Relaxed structures: Mg5Au

In Mg5Au, one Au atom in 4 was replaced by Cu, Ag or Pt. All runs used one cell of 24 atoms, in which the atoms and the lattice relaxed.

Mg5Au (R32), relaxed in PBEsol (Quantum ESPRESSO):
{"group": "R32", "cell": {"a": 5.29, "c": 14.689}, "sites": [["Au", "3a", 0, 0, 0], ["Mg", "6c", 0, 0, 0.3361], ["Mg", "9e", 0, 0.6531, 0.5]]}

Cu substituting for Au in Mg5Au (R32), 1 in 4, relaxed in PBEsol (Quantum ESPRESSO):
{"group": "R32", "cell": {"a": 10.571, "c": 14.672}, "sites": [["Au", "9d", 0, 0.5002, 0], ["Cu", "3a", 0, 0, 0], ["Mg", "6c", 0, 0, 0.3357], ["Mg", "9e", 0, 0.1733, 0.5], ["Mg", "9e", 0, 0.6728, 0.5], ["Mg", "18f", 0.0006, 0.4999, 0.6638], ["Mg", "18f", 0.0071, 0.1664, 0.166]]}

Ag substituting for Au in Mg5Au (R32), 1 in 4, relaxed in PBEsol (Quantum ESPRESSO):
{"group": "R32", "cell": {"a": 10.603, "c": 14.735}, "sites": [["Ag", "3a", 0, 0, 0], ["Au", "9d", 0, 0.5006, 0], ["Mg", "6c", 0, 0, 0.336], ["Mg", "9e", 0, 0.1724, 0.5], ["Mg", "9e", 0, 0.6724, 0.5], ["Mg", "18f", 0.0017, 0.5005, 0.3357], ["Mg", "18f", 0.0075, 0.1681, 0.1678]]}

Pt substituting for Au in Mg5Au (R32), 1 in 4, relaxed in PBEsol (Quantum ESPRESSO):
{"group": "R32", "cell": {"a": 10.582, "c": 14.488}, "sites": [["Au", "9d", 0, 0.499, 0], ["Mg", "6c", 0, 0, 0.3369], ["Mg", "9e", 0, 0.1759, 0.5], ["Mg", "9e", 0, 0.6757, 0.5], ["Mg", "18f", 0.0042, 0.5023, 0.6626], ["Mg", "18f", 0.0071, 0.164, 0.1643], ["Pt", "3a", 0, 0, 0]]}
